Computed properties of TiSn3C4 (R3m)

This crystal was modelled from TiSi3C4 (R3m; itself made from SiC by substitution) by replacing Si by Sn.

VASP relaxed the cell in r2SCAN, with PBE PAW potentials (C, Ti_sv, Sn_d), a 520 eV cutoff, Gaussian smearing of 0.02 eV. That geometry also served for the hybrid HSE06 (VASP). A copy was also relaxed with PBEsol (Quantum ESPRESSO) and the machine-learned potential PET-OMat-S.

Computing times, on virtual CPUs of a shared Intel Xeon server
Method | k-points | One run
r2SCAN (VASP) | 9×9×9 | not given
PBEsol (Quantum ESPRESSO) | 9×9×9 | 2.4 min on 8 CPUs
revTPSS (VASP) | 9×9×9 | not given
SCAN+rVV10 (VASP) | 9×9×9 | not given
HSE06 (VASP) | 5×5×5 | not given
HSEsol (VASP) | 5×5×5 | not given
PET-OMat-S | n/a | under 1 s on 1 CPU
One run is the wall time to compute the 8-atom cell from scratch, at fixed geometry with those k-points, plus any analysis of its bands, orbitals and charges, which differs between methods.

The formation energy's elemental references include diamond-cubic C.

Band gap (eV): r2SCAN gives 1.19, HSE06 gives 1.66, PBEsol gives 0.99
Formation energy (eV/atom): r2SCAN gives 0.461, PBEsol gives 0.568, PET-OMat-S gives 0.551
Volume per atom (Å³): r2SCAN gives 15.34, PBEsol gives 15.13, PET-OMat-S gives 15.63
Bulk modulus (GPa): PBEsol gives 144, PET-OMat-S gives 129
Harmonic-mean electron mass (m_e): r2SCAN gives 0.763
Harmonic-mean hole mass (m_e): r2SCAN gives 0.45, PBEsol gives 0.47
Shear modulus (GPa): PBEsol gives 71, PET-OMat-S gives 70

In r2SCAN the gap is indirect; the valence edge is mainly C p.

At 0 K, r2SCAN finds no imaginary vibration at the zone centre. In r2SCAN it is unstable against its elements.

The crystal is trigonal (R3m). Its primitive cell in extended XYZ format, in Å:
8
Lattice="1.7633 3.0541 0 -1.7633 3.0541 0 0 -2.0361 11.3958" pbc="T T T"
C 0 4.072 11.278
C 0 4.072 2.805
C 0 2.036 5.729
C 0 0 8.704
Sn 0 0 6.499
Sn 0 4.072 0.616
Sn 0 2.036 3.55
Ti 0 4.072 9.252

Ti has 4 C at 2.03 to 2.11 Å; Sn has 4 C at 2.16 to 2.20 Å.